Sc2S2O6ClF (Pm)

This crystal was modelled from ScSeO3F (P-1) by replacing 50% of the F by Cl in an ordered pattern, then replacing Se by S.

How was it computed?
The geometry is from r2SCAN (our DFT code, 500 eV cutoff) under symmetry constraints. Single-point runs followed with the hybrid HSE06 (VASP). Values from PBEsol (our DFT code) follow a separate relaxation.

Computing times, on virtual CPUs of a shared Intel Xeon server
Method | k-points | One run
r2SCAN (our DFT code) | 6×5×4 | 2.3 min on 2 CPUs
PBEsol (our DFT code) | 6×5×4 | 3.2 min on 1 CPU
r2SCAN+D3(BJ) (our DFT code) | 6×5×4 | 3.2 min on 1 CPU
HLE17 (VASP) | 6×5×4 | not given
HSE06 (VASP) | 3×3×2 | not given
HSEsol (VASP) | 3×3×2 | not given
HSE06+BSE (VASP) | 5×4×3 | not given
One run is the wall time to compute the 12-atom cell from scratch, at fixed geometry with those k-points, plus any analysis of its bands, orbitals and charges, which differs between methods. The time of a method with +BSE in its name includes its semilocal bands and screening, but not the run whose gap it borrows.

The formation energy's elemental references include the S8 molecule.

Where are the atoms?
The crystal is monoclinic (Pm). Its primitive cell in POSCAR format:
Sc2S2O6ClF
1.0
4.8897 0.035 0.2041
-0.6582 6.0279 0.1176
-0.271 -0.1568 6.5203
O Cl F Sc S
6 1 1 2 2
Direct
0.9602 0.8181 0.0759
0.0441 0.1841 0.9251
0.0468 0.4747 0.25
0.9439 0.5216 0.75
0.0441 0.1841 0.5749
0.9602 0.8181 0.4241
0.4758 0.8678 0.75
0.4687 0.13 0.25
0.0843 0.1304 0.25
0.9726 0.869 0.75
0.1436 0.3492 0.75
0.8555 0.653 0.25

What does the calculation predict?
Property | r2SCAN | HSE06 | PBEsol
Band gap (eV) | 3.99 | 5.34 | 3.65
Formation energy (eV/atom) | −2.407 | n/a | −2.297
Volume per atom (Å³) | 16.06 | n/a | 15.98
Mean static permittivity | 8.1 | n/a | 8.6
Bulk modulus (GPa) | n/a | n/a | 50

In r2SCAN the gap is indirect; the valence edge is mainly O p and S p; the conduction edge is mainly Sc d. Excitons were added by the Bethe-Salpeter equation (HSE06+BSE, in VASP), on PBEsol bands moved rigidly to the gap of HSE06. In tests, such excitons' binding energies lay up to 35% above those of published calculations. The ions are held still. In a polar crystal their screening weakens the real binding, at times severalfold if it is well under 1 eV. The equation's k-mesh and limited bands can put its refractive index 5% off, or 10% near the absorption edge. HSE06's gap is often 1 to 3 eV too narrow in a wide-gap crystal, and about 1 eV in a thin film, which puts the excitons too low by as much, and an index up to 15% too high. In HSE06+BSE, the lowest direct exciton's binding energy is 1.26 eV, the lowest bright exciton's energy is 4.32 eV and the mean refractive index at 589 nm is 1.91. The binding energy counts from the smallest direct gap, and that exciton is bright.

What is known of its stability?
At 0 K, r2SCAN finds no imaginary vibration at the zone centre, though the machine-learned potential SevenNet-l3i5+D3(BJ) finds a vibration that is very soft or unstable.